Computed properties of Hf2TaWS8 (P3m1)

Hf2TaWS8 was modelled from Hf2TaSnS8 (P3m1; itself made from HfS2 by substitution) by replacing Sn by W.

How was it computed?
r2SCAN+rVV10: meta-GGA DFT (our DFT code), gave the structure
HSE06: hybrid DFT (our DFT code), at the r2SCAN+rVV10 geometry

Computing times, on virtual CPUs of a shared AMD EPYC server
Method | k-points | One run
r2SCAN+rVV10 (our DFT code) | 10×10×2 | 98 s on 1 CPU
r2SCAN-L (VASP) | 10×10×2 | not given
rSCAN (VASP) | 10×10×2 | not given
HSE06 (our DFT code) | 10×10×2 | 1.7 min on 8 CPUs
sX-LDA (VASP) | 10×10×2 | not given
One run is the wall time to compute the 12-atom cell from scratch, at fixed geometry with those k-points, plus any analysis of its bands, orbitals and charges, which differs between methods. sX-LDA (VASP) takes its exact exchange from every second k-point along each axis.

A machine-learned potential finds that this structure, once disturbed, distorts and gains at least 37 meV per atom. The formation energy's elemental references include the S8 molecule. HSE06 tends to make a metal's bands too wide and its moments too large, so a GGA is often nearer to measurement. The density of states is a broadened average over interpolated bands, and can be 20% or more from the value at the Fermi level itself.

Where are the atoms?
The crystal is trigonal (P3m1). Its primitive cell in POSCAR format:
Hf2TaWS8
1.0
3.4733 0 0
-1.7366 3.008 0
0 0 23.4754
S W Hf Ta
8 1 2 1
Direct
0.6667 0.3333 0.1892
0.3333 0.6667 0.0628
0.6667 0.3333 0.441
0.3333 0.6667 0.3175
0.6667 0.3333 0.6839
0.3333 0.6667 0.5618
0.6667 0.3333 0.9344
0.3333 0.6667 0.8093
0 0 0.5014
0 0 0.9987
0 0 0.2533
0 0 0.7467

What does the calculation predict?
Formation energy (eV/atom): r2SCAN+rVV10 gives −1.366
Volume per atom (Å³): r2SCAN+rVV10 gives 20.44
Bulk modulus (GPa): r2SCAN+rVV10 gives 44
Density of states within 0.4 eV of E_F (states/eV per atom): r2SCAN+rVV10 gives 0.30, HSE06 gives 0.24

It has no band gap in r2SCAN+rVV10, and the states at the Fermi level are mainly Ta d and W d. It has none in HSE06 or sX-LDA either. Local-orbital LDA in the program SIESTA disagrees on the volume per atom, giving 18.44 Å³. LDA in the program VASP disagrees on the volume per atom, giving 18.85 Å³.

What is known of its stability?
At 0 K, rVV10 in our DFT code finds no imaginary vibration at the zone centre.